Computed properties of ZnGeSe2 (R-3m)

This crystal was derived from ZnGeTe2 (R-3m; itself made from InTe by substitution) by replacing Te by Se.

How was it computed?
We optimised the atoms and lattice with plane-wave PBEsol in Quantum ESPRESSO, keeping the symmetry. For comparison we relaxed it with the machine-learned potential PET-MAD-S 1.6 and PBE (VASP).

Computing times, on virtual CPUs of a shared server
Method | k-points | One run
PBEsol (Quantum ESPRESSO) | 10×10×10 | 2.6 min on 2 CPUs
PBE (VASP) | 10×10×10 | not given
SCAN (GPAW) | 10×10×10 | not given
PET-MAD-S 1.6 | n/a | under 1 s on 1 CPU
One run is the wall time to compute the 4-atom cell from scratch, at fixed geometry with those k-points, plus any analysis of its bands, orbitals and charges, which differs between methods.

A machine-learned potential finds that this structure, once disturbed, distorts and gains at least 114 meV per atom. The density of states is a broadened average over interpolated bands, and can be 20% or more from the value at the Fermi level itself.

Where are the atoms?
The crystal is trigonal (R-3m). Its primitive cell in POSCAR format:
ZnGeSe2
1.0
1.9233 3.3313 0
-1.9233 3.3313 0
0 -2.2209 6.1897
Zn Ge Se
1 1 2
Direct
0.5 0.5 0.5
0 0 0
0.7552 0.7552 0.2657
0.2448 0.2448 0.7343

What does the calculation predict?
Property | Method and value
Formation energy (eV/atom) | PBEsol gives −0.318, PET-MAD-S 1.6 gives −0.343, PBE gives −0.307
Volume per atom (Å³) | PBEsol gives 19.83, PET-MAD-S 1.6 gives 20.53, PBE gives 21.07
Bulk modulus (GPa) | PET-MAD-S 1.6 gives 70
Density of states at E_F (states/eV per atom) | PBEsol gives 0.17, PBE gives 0.13
Shear modulus (GPa) | PET-MAD-S 1.6 gives 33
Debye temperature from elasticity (K) | PET-MAD-S 1.6 gives 286
Highest phonon at Γ (cm⁻¹) | PET-MAD-S 1.6 gives 198

It has no band gap in PBEsol.

What is known of its stability?
At 0 K, local-orbital LDA in the program CP2K finds no imaginary vibration at the zone centre, though PET-MAD-S 1.6 finds it unstable, with imaginary vibration at the zone centre (down to 78i cm⁻¹).